Computed properties of Cd2MgSeTe2 (C2)

This crystal was built from Cd2HgSeTe2 (C2; itself made from CdTe by substitution) by replacing Hg by Mg.

How was it computed?
Structure relaxed by r2SCAN in our DFT code. Also run on that structure: the hybrid HSE06 (VASP).

Computing times, on virtual CPUs of a shared AMD EPYC server
Method | k-points | One run
r2SCAN (our DFT code) | 10×10×4 | 3.1 min on 1 CPU
LAK (VASP) | 10×10×4 | not given
DD-PBE0 (VASP) | 6×6×2 | not given
HSE06 (VASP) | 6×6×2 | not given
One run is the wall time to compute the 6-atom cell from scratch, at fixed geometry with those k-points, plus any analysis of its bands, orbitals and charges, which differs between methods. One run of DD-PBE0 (VASP) leaves out the run for its permittivity.

Spin-orbit coupling is left out of the properties listed below, though the crystal holds Te. For the thermal conductivity, force constants were fitted to randomly displaced supercells, with k-meshes of their own, for the phonons' Boltzmann equation with three-phonon, four-phonon and isotope scattering. The crystal is perfect, ordered and at its 0 K volume, and conduction and scattering by electrons are left out. With r2SCAN or PBEsol, half of about 90 measured crystals came within a fifth and nine in ten within a factor of 2, not counting the softest and most anharmonic, for which no value is given. Heat that tunnels between modes is added, by Wigner's formula. A random alloy can conduct several times less than an ordered one, and tens of times less if its masses differ widely. A learned potential lacks long-range dipole forces, and is typically 10 to 25% from DFT.

Where are the atoms?
The crystal is monoclinic (C2). Its primitive cell in JSON:
{"lattice_angstrom": [[3.7665, -2.159, -0.1391], [3.7665, 2.159, -0.1391], [-0.3795, 0.0, 10.2982]], "species": ["Se", "Cd", "Cd", "Te", "Te", "Mg"], "fractional": [[0.4727, 0.5273, 0.5], [0.9503, 0.5346, 0.3426], [0.4654, 0.0497, 0.6574], [0.0032, 0.5787, 0.8405], [0.4213, 0.9968, 0.1595], [0.687, 0.313, 0.0]]}

What does the calculation predict?
Method | Band gap (eV) | Formation energy (eV/atom) | Volume per atom (Å³) | Mean lattice thermal conductivity at 300 K (W/(m K))
r2SCAN | 0.90 | −0.686 | 27.88 | 0.889
HSE06 | 1.12 | n/a | n/a | n/a

In r2SCAN the gap is indirect; the valence edge is mainly Te p. OptB88-vdW in the program VASP disagrees on the band gap, giving 0.33 eV. optPBE-vdW typically makes a semiconductor's gap 1.0 eV too narrow. OptPBE-vdW in the program VASP disagrees on the band gap, giving 0.34 eV.

What is known of its stability?
At 0 K, r2SCAN finds no imaginary vibration at the zone centre.